Monoclinic Ca3Hg2As3P from first principles

This crystal was derived from Ca3Zn2As4 (C2/m) by replacing Zn by Hg, then replacing 25% of the As by P in an ordered pattern.

We optimised the atoms and lattice with plane-wave r2SCAN in our DFT code, keeping the symmetry. For comparison we relaxed it with PBEsol (our DFT code) and the machine-learned potential PET-OMAD-S.

Computing times, on virtual CPUs of a shared AMD EPYC server
Method | k-points | One run
r2SCAN (our DFT code) | 8×6×8 | 3.8 min on 1 CPU
r2SCAN (VASP) | 8×6×8 | not given
PBEsol (our DFT code) | 8×6×8 | 2.6 min on 1 CPU
HSE06 (our DFT code) | 8×6×8 | 1.9 min on 12 CPUs
PET-OMAD-S | n/a | under 1 s on 1 CPU
One run is the wall time to compute the 9-atom cell from scratch, at fixed geometry with those k-points, plus any analysis of its bands, orbitals and charges, which differs between methods.

The formation energy's elemental references include orthorhombic P. The density of states is a broadened average over interpolated bands, and can be 20% or more from the value at the Fermi level itself.

Monoclinic, Cm (No. 8), with a = 15.643 Å, b = 4.354 Å, c = 6.777 Å, β = 112.8°
Ca 2a (0.9988, 0, 0.000), 2a (0.8541, 0, 0.420), 2a (0.1457, 0, 0.587)
Hg 2a (0.6596, 0, 0.974), 2a (0.3413, 0, 0.014)
P 2a (0.7903, 0, 0.779)
As 2a (0.2101, 0, 0.227), 2a (0.4870, 0, 0.668), 2a (0.5132, 0, 0.330)

At 0 K, PET-OMAD-S finds no imaginary vibration in a supercell of 36 atoms. Its r2SCAN energy of mixing from Ca3Hg2As4 and Ca3Hg2P4 in the C2/m structure is +7 meV/atom.

Property | r2SCAN | PBEsol | PET-OMAD-S
Formation energy (eV/atom) | −0.826 | −0.734 | −0.743
Volume per atom (Å³) | 23.64 | 22.75 | 22.65
Bulk modulus (GPa) | n/a | n/a | 51
Density of states within 0.4 eV of E_F (states/eV per atom) | 0.09 | 0.13 | n/a

It has no band gap in r2SCAN. It has none in HSE06 either.